Relaxed structures: SnO2

The crystal structure of SnO2 was changed from Fddd to rutile, anatase or P6222. The composition was held, and the atoms and the lattice relaxed within each structure's symmetry.

SnO2 (Fddd), unstable to distortion according to a learned potential, relaxed in r2SCAN (VASP):
{"group": "Fddd", "origin": 2, "cell": {"a": 5.665, "b": 11.302, "c": 17.221}, "sites": [["O", "16d", 0, 0, 0.5], ["O", "16f", 0.125, 0.3051, 0.125], ["Sn", "16g", 0.125, 0.125, 0.4371]]}
